Relaxed structures: Ca2Pd4AlGe3

One point defect at a time was put into Ca2Pd4AlGe3: Pd vacancy (site 3 of 3); Pd interstitial. The perfect cell has 30 atoms. Its lattice was held, and the atoms relaxed.

A neutral Pd vacancy (site 3 of 3) in Ca2Pd4AlGe3 (P-4m2), 30-atom cell, relaxed in r2SCAN:
29
Lattice="4.1904 4.1904 0 -8.3809 4.1904 0 0 0 10.5868" pbc="T T T"
Ge -6.264 4.176 1.398
Ge -2.117 4.205 1.398
Ge 2.095 4.19 1.384
Ca 0 2.095 2.556
Ca -4.19 2.101 2.673
Ca -4.191 6.28 2.673
Pd -6.312 4.2 3.884
Pd -2.069 4.181 3.884
Pd 2.095 4.19 3.868
Al -1.928 2.087 5.317
Al 1.928 2.104 5.317
Ge -4.19 4.19 5.323
Al -2.095 6.286 5.317
Ge -0.006 0.174 5.376
Ge 0.006 4.016 5.376
Pd 0.099 6.212 6.635
Pd -4.289 6.359 6.635
Ca -6.297 4.192 7.926
Ca -2.084 4.189 7.926
Ca 2.095 4.19 7.976
Ge -4.197 2.113 9.13
Ge -4.184 6.268 9.13
Ge 0 2.095 9.282
Pd -2.121 2.103 10.585
Pd -4.19 4.19 10.555
Pd -0.017 4.226 10.583
Pd -6.26 6.278 10.585
Pd -2.095 6.286 10.559
Pd -4.173 8.345 10.583

A neutral Pd vacancy (site 3 of 3) in Ca2Pd4AlGe3 (P-4m2), 30-atom cell, relaxed in PBEsol:
29
Lattice="4.1593 4.1593 0 -8.3187 4.1593 0 0 0 10.5464" pbc="T T T"
Ge -6.226 4.152 1.399
Ge -2.092 4.167 1.399
Ge 2.08 4.159 1.378
Ca 0 2.08 2.552
Ca -4.158 2.087 2.654
Ca -4.16 6.232 2.654
Pd 2.08 4.159 3.846
Pd -2.049 4.146 3.868
Pd -6.269 4.173 3.868
Al -1.923 2.068 5.312
Al 1.923 2.091 5.312
Ge -4.159 4.159 5.299
Al -2.08 6.239 5.299
Ge -0.011 0.158 5.357
Ge 0.011 4.001 5.357
Pd 0.089 6.171 6.632
Pd -4.248 6.307 6.632
Ca -6.244 4.157 7.902
Ca -2.075 4.161 7.902
Ca 2.08 4.159 7.947
Ge -4.165 2.095 9.104
Ge -4.154 6.223 9.104
Ge 0 2.08 9.176
Pd -2.092 2.086 10.533
Pd -4.159 4.159 10.528
Pd -0.013 4.181 10.53
Pd -6.226 6.233 10.533
Pd -2.08 6.239 10.53
Pd -4.146 8.297 10.53

A neutral Pd interstitial in Ca2Pd4AlGe3 (P-4m2), 30-atom cell, relaxed in r2SCAN:
31
Lattice="4.1904 4.1904 0 -8.3809 4.1904 0 0 0 10.5868" pbc="T T T"
Pd 0 0 0.014
Ge -2.095 4.19 1.29
Ge -6.259 4.209 1.395
Ge 2.068 4.172 1.395
Ca -4.19 2.095 2.596
Ca -0.439 2.095 2.674
Pd 2.095 2.095 2.659
Ca -3.752 6.286 2.674
Pd -2.095 4.19 3.8
Pd -6.227 4.008 4.033
Pd 2.037 4.373 4.033
Al 2.095 2.095 5.212
Ge 0 0 5.352
Al -2.163 2.224 5.408
Ge -4.111 4.125 5.358
Ge -0.079 4.256 5.358
Al -2.027 6.157 5.408
Pd 0.012 2.134 6.679
Pd -4.203 6.247 6.679
Pd -4.19 2.095 6.872
Ca -6.29 4.2 7.924
Ca 2.1 4.181 7.924
Ca -2.095 4.19 8.082
Ge 0.004 2.054 9.14
Ge -4.194 6.327 9.14
Ge -4.19 2.095 9.283
Pd 2.095 2.095 10.466
Pd -2.069 2.048 10.568
Pd 0.004 4.147 10.564
Pd -4.195 4.234 10.564
Pd -2.122 6.333 10.568

A neutral Pd interstitial in Ca2Pd4AlGe3 (P-4m2), 30-atom cell, relaxed in PBEsol:
31
Lattice="4.1593 4.1593 0 -8.3187 4.1593 0 0 0 10.5464" pbc="T T T"
Pd 0 0 0.021
Ge -2.08 4.159 1.301
Ge -6.204 4.168 1.395
Ge 2.045 4.15 1.395
Ca -4.159 2.08 2.594
Pd 2.08 2.08 2.649
Ca -0.437 2.086 2.651
Ca -3.722 6.233 2.651
Pd -2.08 4.159 3.794
Pd -6.184 3.973 3.996
Pd 2.024 4.346 3.996
Al 2.08 2.08 5.192
Ge 0 0 5.323
Ge -4.092 4.103 5.335
Ge -0.067 4.215 5.335
Al -2.128 2.2 5.394
Al -2.032 6.119 5.394
Pd 0.027 2.113 6.67
Pd -4.187 6.206 6.67
Pd -4.159 2.08 6.832
Ca -6.243 4.167 7.904
Ca 2.084 4.152 7.904
Ca -2.08 4.159 8.044
Ge 0.001 2.038 9.109
Ge -4.16 6.281 9.109
Ge -4.159 2.08 9.228
Pd 2.08 2.08 10.438
Pd -2.06 2.038 10.527
Pd 0 4.119 10.52
Pd -4.16 4.2 10.52
Pd -2.099 6.281 10.527
